Relaxed structures: ScCuZrSe4

One point defect at a time was put into ScCuZrSe4: Se vacancy (next to 1 Cu, 1 Sc and 2 Zr); Se vacancy (next to 1 Cu, 2 Sc and 1 Zr); O interstitial. The perfect cell has 28 atoms. Its lattice was held, and the atoms relaxed.

A neutral Se vacancy (next to 1 Cu, 1 Sc and 2 Zr) in ScCuZrSe4 (Imma), 28-atom cell, relaxed in r2SCAN:
27
Lattice="-7.7168 0 0 0 -7.7323 0 0 0 10.928" pbc="T T T"
Se -5.871 -1.988 0.124
Se -1.846 -1.988 0.124
Cu -3.858 -5.607 1.196
Se -3.858 -7.463 2.741
Se -3.858 -3.767 2.711
Se 0 -0.129 2.708
Zr -5.516 -1.693 2.768
Zr -2.2 -1.693 2.768
Cu 0 -6.416 4.527
Sc -3.858 -3.828 5.438
Se -5.772 -1.943 5.378
Se -1.945 -1.943 5.378
Se -5.708 -5.796 5.501
Se -2.009 -5.796 5.501
Sc -3.858 -0.014 5.549
Cu 0 -1.893 6.769
Se 0 -3.942 8.045
Se 0 -7.726 8.226
Zr -5.744 -5.848 8.174
Zr -1.973 -5.848 8.174
Se -3.858 -3.913 8.169
Se -3.858 -0.047 8.244
Cu -3.858 -2.024 9.699
Sc 0 -3.864 10.594
Se -5.883 -5.754 10.879
Se -1.833 -5.754 10.879
Sc 0 -0.005 10.924

A neutral Se vacancy (next to 1 Cu, 1 Sc and 2 Zr) in ScCuZrSe4 (Imma), 28-atom cell, relaxed in PBEsol:
27
Lattice="-7.6165 0 0 0 -7.653 0 0 0 10.8032" pbc="T T T"
Se -5.787 -1.981 0.121
Se -1.829 -1.981 0.121
Cu -3.808 -5.548 1.196
Se -3.808 -7.373 2.727
Se -3.808 -3.727 2.683
Zr -5.46 -1.671 2.741
Zr -2.156 -1.671 2.741
Se 0 -0.104 2.664
Cu 0 -6.346 4.476
Se -5.713 -1.913 5.326
Se -1.903 -1.913 5.326
Se -5.631 -5.72 5.42
Se -1.985 -5.72 5.42
Sc -3.808 -3.771 5.382
Sc -3.808 -0.009 5.494
Cu 0 -1.884 6.706
Se 0 -3.907 7.938
Zr -5.662 -5.793 8.073
Zr -1.955 -5.793 8.073
Se -3.808 -3.859 8.084
Se 0 -0.005 8.119
Se -3.808 -0.071 8.16
Cu -3.808 -2.007 9.594
Sc 0 -3.846 10.473
Se -5.793 -5.707 10.757
Se -1.823 -5.707 10.757
Sc 0 -0.011 10.781

A neutral Se vacancy (next to 1 Cu, 2 Sc and 1 Zr) in ScCuZrSe4 (Imma), 28-atom cell, spin-polarized, relaxed in r2SCAN:
27
Lattice="-7.7168 0 0 0 -7.7323 0 0 0 10.928" pbc="T T T"
Se -1.773 -1.933 0.062
Cu -4.011 -5.799 1.419
Se -7.658 -3.8 2.646
Se -7.658 -0.066 2.646
Se -3.911 -3.796 2.728
Se -3.911 -0.07 2.728
Zr -1.95 -1.933 2.795
Zr -5.776 -1.933 3.119
Cu -7.638 -5.799 4.027
Se -1.899 -5.799 5.436
Se -1.962 -1.933 5.43
Sc -3.811 -7.674 5.477
Se -5.736 -5.799 5.502
Sc -3.811 -3.924 5.477
Se -5.718 -1.933 5.623
Cu -0.067 -1.933 6.87
Zr -1.94 -5.799 8.096
Se -3.873 -7.687 8.16
Zr -5.825 -5.799 8.183
Se -3.873 -3.912 8.16
Se -0.008 -7.723 8.268
Se -0.008 -3.876 8.268
Cu -3.239 -1.933 9.194
Sc -0.212 -7.535 10.907
Se -5.91 -5.799 10.897
Se -2.099 -5.799 10.865
Sc -0.212 -4.064 10.907

A neutral Se vacancy (next to 1 Cu, 2 Sc and 1 Zr) in ScCuZrSe4 (Imma), 28-atom cell, spin-polarized, relaxed in PBEsol:
27
Lattice="-7.6165 0 0 0 -7.653 0 0 0 10.8032" pbc="T T T"
Se -1.758 -1.913 0.069
Cu -3.956 -5.74 1.405
Se -7.55 -3.768 2.615
Se -7.55 -0.059 2.615
Se -3.853 -3.773 2.7
Se -3.853 -0.054 2.7
Zr -1.92 -1.913 2.776
Zr -5.688 -1.913 3.091
Cu -7.537 -5.74 3.958
Sc -3.759 -7.588 5.419
Se -5.675 -5.74 5.424
Se -1.854 -5.74 5.36
Sc -3.759 -3.891 5.419
Se -1.931 -1.913 5.387
Se -5.634 -1.913 5.585
Cu -0.057 -1.913 6.792
Zr -1.929 -5.74 7.999
Se -3.84 -7.618 8.076
Zr -5.758 -5.74 8.08
Se -3.84 -3.862 8.076
Se -0.021 -7.651 8.159
Se -0.021 -3.828 8.159
Cu -3.203 -1.913 9.099
Se -2.088 -5.74 10.737
Sc -0.204 -7.458 10.771
Se -5.821 -5.74 10.775
Sc -0.204 -4.022 10.771

A neutral O interstitial in ScCuZrSe4 (Imma), 28-atom cell, relaxed in r2SCAN:
29
Lattice="-7.7168 0 0 0 -7.7323 0 0 0 10.928" pbc="T T T"
Se -5.79 -5.765 0.02
Se -1.817 -5.779 0.018
Sc -7.674 -3.816 0.062
Se -5.774 -1.903 0.065
Sc -7.671 -0.001 0.079
Se -1.827 -1.921 0.191
Cu -3.805 -5.875 1.352
Se -3.875 -3.881 2.673
Zr -5.669 -1.942 2.74
Se -7.622 -0.054 2.742
Se -7.611 -3.851 2.763
Se -3.771 -0.06 2.843
Zr -1.82 -1.992 2.973
Cu -7.681 -5.828 4.15
O -2.219 -2.859 4.812
Sc -3.802 -3.967 5.422
Se -5.573 -1.964 5.464
Sc -3.934 -7.617 5.555
Se -1.882 -5.88 5.597
Se -5.767 -5.763 5.597
Se -1.624 -1.279 5.624
Cu -7.461 -1.853 6.936
Se -3.768 -3.835 8.165
Se -7.628 -7.617 8.314
Se -3.826 -7.639 8.285
Zr -1.879 -5.756 8.297
Zr -5.711 -5.727 8.313
Se -7.671 -3.847 8.266
Cu -3.751 -1.915 9.686

A neutral O interstitial in ScCuZrSe4 (Imma), 28-atom cell, relaxed in PBEsol:
29
Lattice="-7.6165 0 0 0 -7.653 0 0 0 10.8032" pbc="T T T"
Se -5.708 -5.697 0.031
Se -1.8 -5.718 0.044
Sc -7.572 -3.762 0.035
Se -5.686 -1.879 0.043
Sc -7.57 0 0.083
Se -1.815 -1.899 0.195
Cu -3.761 -5.825 1.351
Se -7.503 -3.851 2.696
Se -3.822 -3.854 2.651
Zr -5.605 -1.928 2.709
Se -7.536 -0.063 2.721
Se -3.731 -0.061 2.797
Zr -1.8 -2.005 2.97
Cu -7.572 -5.775 4.082
O -2.062 -2.906 4.811
Sc -3.692 -3.915 5.37
Se -5.53 -1.984 5.404
Sc -3.962 -7.538 5.484
Se -1.822 -5.922 5.533
Se -5.711 -5.649 5.528
Se -1.639 -1.153 5.53
Cu -7.394 -1.789 6.844
Se -7.595 -3.779 8.132
Se -3.711 -3.774 8.076
Se -3.797 -7.565 8.192
Se -7.526 -7.537 8.232
Zr -1.85 -5.702 8.233
Zr -5.635 -5.646 8.214
Cu -3.691 -1.881 9.561
